Monoclinic HfTiAg2 from first principles

This crystal was derived from TiAg (P4/nmm) by making a 2 + 2 superlattice of Ti and Hf (100) planes.

How was it computed?
The geometry is from r2SCAN (VASP, 450 eV cutoff) under symmetry constraints. Single-point runs followed with r2SCAN-L (VASP). Values from PBEsol (VASP) and the machine-learned potential MACE-MPA-0 follow a separate relaxation.

Computing times, on virtual CPUs of a shared Intel Xeon server
Method | k-points | One run
r2SCAN (VASP) | 13×7×5 | not given
r2SCAN (GPAW) | 13×7×5 | 5.5 min on 8 CPUs
PBEsol (VASP) | 13×7×5 | not given
r2SCAN-L (VASP) | 13×7×5 | not given
MACE-MPA-0 | n/a | under 1 s on 1 CPU
PBEsol+DMFT (w2dynamics) | 12×6×4 | not given
One run is the wall time to compute the 8-atom cell from scratch, at fixed geometry with those k-points, plus any analysis of its bands, orbitals and charges, which differs between methods. DMFT's k-points and times are for primitive cells, which can have fewer atoms, and one run covers its bands and all the iterations of its loop.

r2SCAN-L is an orbital-free form of r2SCAN, which takes the density's Laplacian in place of the kinetic energy density. The density of states is a broadened average over interpolated bands, and can be 20% or more from the value at the Fermi level itself. A review of the runs doubts the density of states, as the average over energy may be far from the value at the Fermi level itself, and can even change the other way.

Where are the atoms?
data_HfTiAg2
_symmetry_space_group_name_H-M 'P21/m'
_symmetry_Int_Tables_number 11
_cell_length_a 6.009
_cell_length_b 3.011
_cell_length_c 8.156
_cell_angle_alpha 90
_cell_angle_beta 90.14
_cell_angle_gamma 90
loop_
_atom_site_label
_atom_site_fract_x
_atom_site_fract_y
_atom_site_fract_z
Hf1 0.374 0.25 0.1284
Ti1 0.8763 0.25 0.1161
Ag1 0.3679 0.25 0.6187
Ag2 0.1167 0.75 0.3761

What does the calculation predict?
Property | r2SCAN | PBEsol | MACE-MPA-0 | r2SCAN-L
Formation energy (eV/atom) | −0.054 | −0.073 | −0.067 | n/a
Volume per atom (Å³) | 18.45 | 17.87 | 18.88 | n/a
Bulk modulus (GPa) | n/a | n/a | 105 | n/a
Density of states within 0.4 eV of E_F (states/eV per atom) | 0.46 | 0.52 | n/a | 0.51

It has no band gap in r2SCAN. Dynamical mean-field theory (PBEsol+DMFT in w2dynamics; U = 3.7 eV and J = 0.57 eV on Ti d) describes the paramagnet at 600 K. Such results depend on U and J. The paramagnet is a Fermi liquid. It has a mass enhancement of 1.1 and no large unscreened d moment.

What is known of its stability?
At 0 K, MACE-MPA-0 finds no imaginary vibration in a supercell of 64 atoms.